Relaxed structures: Ga3AlN3P

One point defect at a time was put into Ga3AlN3P: Ga vacancy (site 1 of 3); Ga vacancy (site 3 of 3); N interstitial. The perfect cell has 32 atoms. Its lattice was held, and the atoms relaxed.

Ga3AlN3P (Pm), relaxed in r2SCAN+rVV10:
{"group": "Pm", "cell": {"a": 5.416, "b": 3.314, "c": 5.791, "beta": 90.41}, "sites": [["Al", "1b", 0.4893, 0.5, 0.8329], ["Ga", "1a", 0.5489, 0, 0.3326], ["Ga", "1a", 0.983, 0, 0.7008], ["Ga", "1b", 0.9805, 0.5, 0.1298], ["N", "1a", 0.6157, 0, 0.6861], ["N", "1b", 0.1301, 0.5, 0.8305], ["N", "1b", 0.6228, 0.5, 0.147], ["P", "1a", 0.1297, 0, 0.3403]]}

A neutral Ga vacancy (site 1 of 3) in Ga3AlN3P (Pm), 32-atom cell, spin-polarized, relaxed in r2SCAN:
31
Lattice="-5.4061 0 -5.7851 5.4458 0 -5.8223 5.4259 -6.6427 -0.0186" pbc="T T T"
N 3.483 -4.986 -10.748
Ga 3.047 -3.341 -9.688
P 0.62 0 -9.16
N 3.398 -3.334 -7.663
N -2.3 0 -7.655
Ga 5.379 -3.252 -7.565
N 3.4 0 -7.623
Ga -0.047 -3.39 -7.546
N 6.28 -4.787 -6.866
Al 2.644 -5.027 -6.833
Al 8.156 -4.958 -6.8
N 0.854 -1.856 -6.847
Al 2.73 -1.685 -6.781
Al -2.782 -1.615 -6.814
N 0.697 -5.024 -6.702
Ga 5.218 -5.147 -5.39
Ga -0.208 -1.496 -5.371
N 3.337 -5.006 -4.978
N -2.089 -1.637 -4.959
Ga -0.026 -4.999 -4.926
N 3.464 -1.657 -4.945
Ga 5.4 -1.644 -4.944
P 6.15 -3.585 -3.895
Ga 3.027 -3.301 -3.885
P 0.724 -3.057 -3.876
P 0.743 0 -3.868
Ga -2.544 0 -3.809
Ga 3.092 0 -3.811
N 3.378 -3.309 -1.86
Ga -0.087 0 -1.697
N 0.678 -1.618 -0.898

A neutral Ga vacancy (site 1 of 3) in Ga3AlN3P (Pm), 32-atom cell, spin-polarized, relaxed in PBEsol:
31
Lattice="-5.4031 0 -5.7809 5.4491 0 -5.8239 5.4261 -6.6333 -0.0215" pbc="T T T"
N 3.499 -4.979 -10.749
Ga 3.06 -3.336 -9.69
P 0.604 0 -9.08
N 3.401 -3.329 -7.667
N -2.292 0 -7.654
Ga 5.382 -3.247 -7.566
N 3.405 0 -7.627
Ga -0.044 -3.386 -7.545
N 6.275 -4.807 -6.899
N 0.849 -1.827 -6.878
Al 2.641 -5.014 -6.837
Al 8.163 -4.955 -6.805
Al 2.736 -1.679 -6.784
Al -2.785 -1.62 -6.815
N 0.699 -5.014 -6.692
Ga 5.208 -5.166 -5.417
Ga -0.218 -1.467 -5.396
N 3.33 -5.002 -4.977
N -2.096 -1.632 -4.955
Ga -0.005 -4.994 -4.902
N 3.476 -1.654 -4.946
Ga 5.422 -1.639 -4.924
P 6.155 -3.623 -3.902
Ga 3.037 -3.297 -3.888
P 0.729 -3.01 -3.881
P 0.764 0 -3.857
Ga -2.564 0 -3.806
Ga 3.12 0 -3.816
N 3.378 -3.304 -1.864
Ga -0.088 0 -1.688
N 0.676 -1.62 -0.889

A neutral Ga vacancy (site 1 of 3) in Ga3AlN3P (Pm), 32-atom cell, spin-polarized, relaxed in r2SCAN+rVV10:
31
Lattice="-5.3954 0 -5.7714 5.4371 0 -5.8105 5.4162 -6.6276 -0.0195" pbc="T T T"
N 3.482 -4.975 -10.726
Ga 3.044 -3.333 -9.667
P 0.616 0 -9.117
N 3.392 -3.326 -7.646
Ga 5.37 -3.245 -7.551
N -2.288 0 -7.634
N 3.398 0 -7.607
Ga -0.046 -3.383 -7.531
N 6.266 -4.791 -6.869
Al 2.638 -5.014 -6.818
Al 8.144 -4.949 -6.787
N 0.85 -1.837 -6.849
Al 2.727 -1.678 -6.768
Al -2.778 -1.613 -6.798
N 0.698 -5.011 -6.682
Ga 5.204 -5.146 -5.392
Ga -0.212 -1.482 -5.373
N 3.328 -4.996 -4.965
Ga -0.02 -4.985 -4.905
N 3.461 -1.653 -4.935
N -2.088 -1.631 -4.946
Ga 5.397 -1.643 -4.925
P 6.14 -3.596 -3.89
Ga 3.023 -3.294 -3.876
P 0.723 -3.031 -3.871
P 0.748 0 -3.858
Ga -2.543 0 -3.798
Ga 3.096 0 -3.803
N 3.371 -3.301 -1.855
Ga -0.085 0 -1.689
N 0.677 -1.616 -0.891

A neutral Ga vacancy (site 3 of 3) in Ga3AlN3P (Pm), 32-atom cell, spin-polarized, relaxed in r2SCAN:
31
Lattice="-5.4061 0 -5.7851 5.4458 0 -5.8223 5.4259 -6.6427 -0.0186" pbc="T T T"
N 3.242 -4.982 -10.671
P 6.078 -6.119 -9.801
Ga 3.009 -3.35 -9.647
Ga 5.408 -6.621 -7.594
N 8.784 -6.633 -7.641
N 3.413 -3.305 -7.628
Ga 5.408 -3.343 -7.594
N -2.012 -0.017 -7.61
Ga -0.06 -3.382 -7.489
N 0.84 -4.982 -6.919
Al 2.738 -4.982 -6.791
N 6.173 -4.982 -6.77
Al -2.732 -1.658 -6.76
N 0.734 -1.663 -6.802
Al 2.694 -1.663 -6.779
Al 8.128 -4.982 -6.729
Ga -0.123 -1.849 -5.072
Ga 5.303 -1.473 -5.091
N 3.466 -4.982 -4.961
Ga 5.405 -4.982 -5.014
N -2.055 -1.668 -4.918
N 3.371 -1.654 -4.937
P 0.632 -3.845 -3.979
Ga 2.959 -6.609 -3.884
Ga 8.415 -6.614 -3.862
Ga 2.959 -3.355 -3.884
P 6.122 -3.155 -3.836
P 0.696 -0.166 -3.818
N 3.339 -3.331 -1.819
Ga 5.346 -6.582 -1.703
N 0.714 -1.658 -0.998

A neutral Ga vacancy (site 3 of 3) in Ga3AlN3P (Pm), 32-atom cell, spin-polarized, relaxed in PBEsol:
31
Lattice="-5.4031 0 -5.7809 5.4491 0 -5.8239 5.4261 -6.6333 -0.0215" pbc="T T T"
N 3.268 -4.975 -10.67
P 6.076 -6.11 -9.818
Ga 3.028 -3.35 -9.646
Ga 5.411 -6.612 -7.604
N 8.787 -6.623 -7.649
N 3.418 -3.301 -7.63
Ga 5.411 -3.338 -7.604
N -2.008 -0.016 -7.609
Ga -0.061 -3.386 -7.475
N 0.836 -4.975 -6.893
Al 2.733 -4.975 -6.789
N 6.175 -4.975 -6.776
Al -2.729 -1.655 -6.761
N 0.735 -1.66 -6.807
Al 2.697 -1.662 -6.782
Al 8.133 -4.975 -6.731
Ga -0.122 -1.84 -5.073
Ga 5.304 -1.477 -5.094
N 3.468 -4.975 -4.956
Ga 5.408 -4.975 -5.015
N -2.056 -1.665 -4.914
N 3.37 -1.652 -4.935
P 0.627 -3.84 -3.994
Ga 2.959 -6.601 -3.882
Ga 8.431 -6.6 -3.865
Ga 2.959 -3.349 -3.882
P 6.133 -3.15 -3.83
P 0.707 -0.167 -3.809
N 3.338 -3.327 -1.825
Ga 5.343 -6.564 -1.694
N 0.712 -1.657 -1.004

A neutral Ga vacancy (site 3 of 3) in Ga3AlN3P (Pm), 32-atom cell, spin-polarized, relaxed in r2SCAN+rVV10:
31
Lattice="-5.3954 0 -5.7714 5.4371 0 -5.8105 5.4162 -6.6276 -0.0195" pbc="T T T"
N 3.255 -4.971 -10.653
P 6.067 -6.105 -9.789
Ga 3.01 -3.347 -9.629
Ga 5.4 -6.606 -7.581
N 8.767 -6.619 -7.628
N 3.409 -3.298 -7.612
Ga 5.4 -3.336 -7.581
N -2.007 -0.015 -7.593
Ga -0.065 -3.372 -7.468
N 0.837 -4.971 -6.897
Al 2.738 -4.971 -6.774
N 6.164 -4.971 -6.759
N 0.732 -1.657 -6.788
Al 2.689 -1.661 -6.765
Al 8.116 -4.971 -6.713
Al -2.728 -1.653 -6.746
Ga -0.124 -1.843 -5.059
Ga 5.292 -1.471 -5.079
Ga 5.398 -4.971 -5.003
N 3.461 -4.971 -4.948
N -2.053 -1.663 -4.907
N 3.363 -1.651 -4.926
P 0.63 -3.836 -3.978
Ga 2.953 -6.596 -3.874
Ga 8.406 -6.594 -3.858
Ga 2.953 -3.345 -3.874
P 6.115 -3.148 -3.823
P 0.699 -0.166 -3.804
N 3.33 -3.322 -1.818
Ga 5.33 -6.569 -1.696
N 0.711 -1.656 -0.997

A neutral N interstitial in Ga3AlN3P (Pm), 32-atom cell, spin-polarized, relaxed in r2SCAN:
33
Lattice="-5.4061 0 -5.7851 5.4458 0 -5.8223 5.4259 -6.6427 -0.0186" pbc="T T T"
N 3.385 -4.98 -10.835
P 6.183 -6.455 -9.671
Ga 3.191 -3.28 -9.66
N 5.016 -3.281 -9.063
N 8.767 -6.633 -7.656
N 3.341 -6.569 -7.637
Ga 5.315 -6.508 -7.611
Ga -0.032 -3.279 -7.602
N 3.195 -3.279 -7.271
Ga 5.17 -3.28 -7.258
N 0.7 -5.024 -6.934
N 0.7 -1.535 -6.933
N 6.139 -4.933 -6.772
Al 8.073 -4.949 -6.829
Al -2.779 -1.61 -6.791
Al 2.633 -4.958 -6.698
Al 2.634 -1.601 -6.698
Ga -0.179 -5.026 -5.267
Ga -0.179 -1.534 -5.267
Ga 5.384 -4.991 -4.998
N -2.06 -1.579 -5.012
Ga 5.384 -1.569 -4.999
N 3.442 -4.982 -4.879
N 3.443 -1.576 -4.88
P 0.824 -3.28 -4.245
Ga 3.003 -6.628 -3.861
Ga 8.429 -6.573 -3.879
P 6.27 -3.28 -3.868
Ga 3.078 -3.279 -3.848
P 0.738 -0.105 -3.848
N 3.352 -3.279 -1.845
Ga -0.131 -0.051 -1.789
N 0.693 -1.627 -0.95

A neutral N interstitial in Ga3AlN3P (Pm), 32-atom cell, spin-polarized, relaxed in PBEsol:
33
Lattice="-5.4031 0 -5.7809 5.4491 0 -5.8239 5.4261 -6.6333 -0.0215" pbc="T T T"
N 3.386 -4.971 -10.83
P 6.198 -6.429 -9.666
Ga 3.204 -3.275 -9.641
N 5.027 -3.275 -9.058
N 8.768 -6.624 -7.659
N 3.342 -6.56 -7.638
Ga 5.311 -6.493 -7.613
Ga -0.034 -3.275 -7.602
N 3.196 -3.275 -7.276
Ga 5.173 -3.275 -7.252
N 0.699 -5.019 -6.946
N 0.699 -1.531 -6.946
N 6.142 -4.927 -6.772
Al 8.074 -4.942 -6.834
Al -2.779 -1.608 -6.79
Al 2.631 -4.954 -6.695
Al 2.631 -1.596 -6.695
Ga -0.182 -5.016 -5.276
Ga -0.182 -1.535 -5.276
Ga 5.389 -4.992 -4.999
N -2.063 -1.579 -5.006
Ga 5.389 -1.557 -4.999
N 3.447 -4.978 -4.879
N 3.446 -1.573 -4.878
P 0.834 -3.275 -4.252
Ga 3.016 -6.624 -3.858
Ga 8.442 -6.559 -3.88
P 6.277 -3.275 -3.871
Ga 3.092 -3.275 -3.85
P 0.749 -0.12 -3.843
N 3.351 -3.275 -1.846
Ga -0.138 -0.057 -1.789
N 0.693 -1.623 -0.948

A neutral N interstitial in Ga3AlN3P (Pm), 32-atom cell, spin-polarized, relaxed in r2SCAN+rVV10:
33
Lattice="-5.3954 0 -5.7714 5.4371 0 -5.8105 5.4162 -6.6276 -0.0195" pbc="T T T"
N 3.378 -4.967 -10.81
P 6.176 -6.435 -9.65
Ga 3.185 -3.272 -9.633
N 5.011 -3.271 -9.044
N 3.335 -6.555 -7.621
N 8.751 -6.617 -7.64
Ga 5.305 -6.492 -7.596
Ga -0.031 -3.272 -7.584
N 3.189 -3.272 -7.259
Ga 5.162 -3.272 -7.241
N 0.699 -5.014 -6.921
N 0.699 -1.531 -6.921
N 6.13 -4.921 -6.76
Al 8.058 -4.937 -6.816
Al -2.774 -1.607 -6.777
Al 2.628 -4.949 -6.683
Al 2.628 -1.596 -6.683
Ga -0.18 -5.011 -5.256
Ga -0.181 -1.534 -5.257
Ga 5.376 -4.982 -4.989
N -2.059 -1.578 -4.999
Ga 5.376 -1.562 -4.989
N 3.438 -4.973 -4.87
N 3.438 -1.572 -4.87
P 0.83 -3.273 -4.236
Ga 3.001 -6.615 -3.852
Ga 8.417 -6.557 -3.871
P 6.258 -3.272 -3.861
Ga 3.08 -3.272 -3.839
P 0.739 -0.11 -3.839
N 3.347 -3.272 -1.839
Ga -0.132 -0.052 -1.786
N 0.693 -1.623 -0.949
